Ba2RuZnN (P4/mmm)

Ba2RuZnN was modelled from Ba2IrZnN (P4/mmm) by replacing Ir by Ru.

Method
The geometry is from PBEsol (our DFT code, 420 eV cutoff) under symmetry constraints. Values from the hybrid HSE06 (our DFT code), the hybrid HISS+SOC (our DFT code) and the machine-learned potential SevenNet-l3i5 follow a separate relaxation.

Computing times, on virtual CPUs of a shared Intel Xeon server
Method | k-points | One run
PBEsol (our DFT code) | 6×6×9 | 57 s on 1 CPU
r2SCAN (our DFT code) | 6×6×9 | 44 s on 1 CPU
MS0 (VASP) | 6×6×9 | not given
HSE06 (our DFT code) | 5×5×7 | 73 s on 2 CPUs
HISS+SOC (our DFT code) | 5×5×7 | 2.1 min on 8 CPUs
SevenNet-l3i5 | n/a | under 1 s on 1 CPU
PBEsol+DMFT (w2dynamics) | 10×6×6 | not given
One run is the wall time to compute the 5-atom cell from scratch, at fixed geometry with those k-points, plus any analysis of its bands, orbitals and charges, which differs between methods. DMFT's k-points and times are for primitive cells, which can have fewer atoms, and one run covers its bands and all the iterations of its loop.

HSE06 tends to make a metal's bands too wide and its moments too large, so a GGA is often nearer to measurement. HISS+SOC tends to make a metal's bands too wide and its moments too large, so a GGA is often nearer to measurement. HISS is a doubly range-separated hybrid on PBE, with exact exchange only at middle range. The density of states is a broadened average over interpolated bands, and can be 20% or more from the value at the Fermi level itself.

Structure
The crystal is tetragonal (P4/mmm). Its primitive cell in JSON:
{"lattice_angstrom": [[3.9923, 0.0, 3.9923], [3.9923, 0.0, -3.9923], [0.0, 3.7856, 0.0]], "species": ["N", "Zn", "Ba", "Ba", "Ru"], "fractional": [[0.0, 0.0, 0.5], [0.5, 0.5, 0.0], [0.0, 0.5, 0.5], [0.5, 0.0, 0.5], [0.0, 0.0, 0.0]]}

Stability
At 0 K, PBEsol finds no imaginary vibration at the zone centre, though PBEsol in the program VASP finds a vibration that is very soft or unstable.

Properties
Property | PBEsol | HSE06 | HISS+SOC | SevenNet-l3i5
Formation energy (eV/atom) | −0.290 | −0.263 | n/a | −0.175
Volume per atom (Å³) | 24.13 | 25.03 | 24.96 | 25.62
Bulk modulus (GPa) | 63 | 59 | n/a | 53
Density of states at E_F (states/eV per atom) | 0.53 | 0.48 | 0.49 | n/a
Shear modulus (GPa) | 30 | 29 | n/a | 21
Debye temperature from elasticity (K) | 250 | 250 | n/a | 214
Highest phonon at Γ (cm⁻¹) | 687 | 646 | 636 | 335

It has no band gap in PBEsol. It has none in HSE06 or HISS+SOC either. Dynamical mean-field theory (PBEsol+DMFT in w2dynamics; U = 4.8 eV and J = 0.62 eV on Ru d; a static U of 6 eV on N p) describes the paramagnet at 600 K. Such results depend on U and J, and some true Mott insulators stay metals. The paramagnet is a Fermi liquid. It has a mass enhancement of 1.1 and no large unscreened d moment.